Relaxed structures: GeTiO4

Films of GeTiO4 with (100) faces were cut to different thicknesses. Each has the bulk's composition, and bare surfaces. Indices refer to the conventional cell of the ordered crystal (P-421m). The in-plane lattice was held at the bulk's, and all atoms relaxed.

The (100) surface of GeTiO4 (P-421m), 4.6 Å film, relaxed in r2SCAN (VASP):
12
Lattice="4.4956 0 0 0 5.8836 0 0 0 17.0708" pbc="T T F"
O 3.005 2.256 6.489
O 2.988 5.052 6.514
Ti 2.515 0.734 7.351
Ge 2.429 3.649 7.524
O 1.239 2.263 8.088
O 1.311 5.077 8.221
O 3.559 0.807 8.849
O 3.487 3.62 8.983
Ge 0.181 2.234 9.547
Ti 0.267 5.15 9.72
O 0.74 0.831 10.557
O 0.757 3.628 10.582

The (100) surface of GeTiO4 (P-421m), 4.6 Å film, relaxed in PBE (Quantum ESPRESSO):
12
Lattice="4.552 0 0 0 5.9264 0 0 0 17.0708" pbc="T T F"
O 3.033 2.26 6.467
O 3.002 5.09 6.485
Ti 2.559 0.735 7.346
Ge 2.467 3.672 7.514
O 1.259 2.272 8.08
O 1.336 5.126 8.234
O 3.612 0.8 8.836
O 3.535 3.654 8.99
Ge 0.191 2.255 9.557
Ti 0.283 5.192 9.725
O 0.726 0.836 10.586
O 0.757 3.667 10.604

The (100) surface of GeTiO4 (P-421m), 6.8 Å film, relaxed in r2SCAN (VASP):
18
Lattice="4.4956 0 0 0 5.8836 0 0 0 19.3469" pbc="T T F"
O 2.788 2.269 6.481
O 2.902 5.079 6.52
Ti 2.395 0.722 7.364
Ge 2.264 3.664 7.532
O 1.173 2.24 8.236
O 1.204 5.079 8.177
O 3.568 0.779 8.829
O 3.512 3.658 8.867
Ge 0 2.234 9.673
Ti 0 5.152 9.673
O 0.928 0.779 10.518
O 0.984 3.658 10.479
O 3.322 2.24 11.111
O 3.292 5.079 11.17
Ge 2.231 3.664 11.815
Ti 2.101 0.722 11.983
O 1.593 5.079 12.827
O 1.707 2.269 12.866

The (100) surface of GeTiO4 (P-421m), 6.8 Å film, relaxed in PBE (Quantum ESPRESSO):
18
Lattice="4.552 0 0 0 5.9264 0 0 0 19.3469" pbc="T T F"
O 2.801 2.278 6.453
O 2.916 5.126 6.479
Ti 2.432 0.724 7.35
Ge 2.285 3.694 7.513
O 1.187 2.248 8.225
O 1.22 5.128 8.169
O 3.619 0.77 8.81
O 3.562 3.697 8.855
Ge 0 2.246 9.673
Ti 0 5.185 9.673
O 0.933 0.77 10.537
O 0.99 3.697 10.492
O 3.365 2.248 11.122
O 3.332 5.128 11.178
Ge 2.267 3.694 11.833
Ti 2.12 0.724 11.997
O 1.751 2.278 12.894
O 1.636 5.126 12.867

The (100) surface of GeTiO4 (P-421m), 9.1 Å film, relaxed in r2SCAN (VASP):
24
Lattice="4.4956 0 0 0 5.8836 0 0 0 21.623" pbc="T T F"
O 2.877 2.256 6.478
O 2.942 5.065 6.518
Ti 2.466 0.724 7.369
Ge 2.356 3.65 7.535
O 1.254 2.251 8.232
O 1.282 5.072 8.214
O 3.626 0.782 8.815
O 3.587 3.652 8.87
Ge 0.058 2.229 9.65
Ti 0.15 5.145 9.7
O 0.911 0.789 10.513
O 0.97 3.648 10.56
O 3.218 2.236 11.063
O 3.159 5.095 11.11
Ti 2.397 0.739 11.923
Ge 2.306 3.655 11.973
O 1.339 2.231 12.753
O 1.378 5.102 12.808
O 3.53 0.812 13.409
O 3.502 3.633 13.391
Ge 0.108 2.233 14.088
Ti 0.218 5.159 14.254
O 0.694 0.819 15.105
O 0.629 3.627 15.145

The (100) surface of GeTiO4 (P-421m), 9.1 Å film, relaxed in PBE (Quantum ESPRESSO):
24
Lattice="4.552 0 0 0 5.9264 0 0 0 21.623" pbc="T T F"
O 2.909 2.261 6.43
O 2.953 5.106 6.459
Ti 2.511 0.728 7.334
Ge 2.39 3.677 7.496
O 1.271 2.26 8.187
O 1.305 5.12 8.198
O 3.673 0.78 8.78
O 3.637 3.69 8.844
Ge 0.059 2.243 9.616
Ti 0.183 5.181 9.692
O 0.905 0.789 10.506
O 0.964 3.678 10.556
O 3.24 2.248 11.067
O 3.181 5.137 11.117
Ti 2.459 0.746 11.931
Ge 2.335 3.684 12.007
O 1.361 2.237 12.779
O 1.397 5.147 12.843
O 3.581 0.807 13.425
O 3.547 3.666 13.436
Ge 0.114 2.25 14.127
Ti 0.235 5.198 14.288
O 0.677 0.82 15.164
O 0.633 3.665 15.193
